Relaxed structures: MgGeO3

In MgGeO3, a fraction x of the Ge atoms was replaced by Sn. Every composition used one cell of 10 atoms with 2 of these sites, and the atoms and the lattice relaxed.

MgGeO3 (R32), relaxed in PBE+D3(BJ) (SIESTA):
{"group": "R32", "cell": {"a": 5.065, "c": 13.459}, "sites": [["Ge", "6c", 0, 0, 0.3993], ["Mg", "6c", 0, 0, 0.1081], ["O", "9d", 0, 0.6759, 0], ["O", "9e", 0, 0.284, 0.5]]}

Mg2SnGeO6 (R3), relaxed in PBE (VASP):
{"group": "R3", "cell": {"a": 5.181, "c": 13.917}, "sites": [["Ge", "3a", 0, 0, 0.5966], ["Mg", "3a", 0, 0, 0.1093], ["Mg", "3a", 0, 0, 0.8942], ["O", "9b", 0.0328, 0.6953, 0.6648], ["O", "9b", 0.0477, 0.3741, 0.1707], ["Sn", "3a", 0, 0, 0.3933]]}

Mg2SnGeO6 (R3), relaxed in PBE+D3(BJ) (SIESTA):
{"group": "R3", "cell": {"a": 5.187, "c": 13.844}, "sites": [["Ge", "3a", 0, 0, 0.5971], ["Mg", "3a", 0, 0, 0.1099], ["Mg", "3a", 0, 0, 0.8926], ["O", "9b", 0.0375, 0.6968, 0.6654], ["O", "9b", 0.0475, 0.3732, 0.1708], ["Sn", "3a", 0, 0, 0.3919]]}

MgSnO3 (R32), relaxed in PBE (VASP):
{"group": "R32", "cell": {"a": 5.306, "c": 14.355}, "sites": [["Mg", "6c", 0, 0, 0.1072], ["O", "9d", 0, 0.6965, 0], ["O", "9e", 0, 0.2971, 0.5], ["Sn", "6c", 0, 0, 0.3979]]}

MgSnO3 (R32), relaxed in PBE+D3(BJ) (SIESTA):
{"group": "R32", "cell": {"a": 5.319, "c": 14.269}, "sites": [["Mg", "6c", 0, 0, 0.1085], ["O", "9d", 0, 0.7006, 0], ["O", "9e", 0, 0.2977, 0.5], ["Sn", "6c", 0, 0, 0.3968]]}
